Relaxed structures: TlBi

The crystal structure of TlBi was changed from CsCl type to NiAs type or CuPt type. The composition was held, and the atoms and the lattice relaxed within each structure's symmetry.

TlBi (R-3m), unstable to distortion according to a learned potential, relaxed in PBEsol (VASP):
{"group": "R-3m", "cell": {"a": 3.473, "c": 17.109}, "sites": [["Bi", "3b", 0, 0, 0.5], ["Tl", "3a", 0, 0, 0]]}
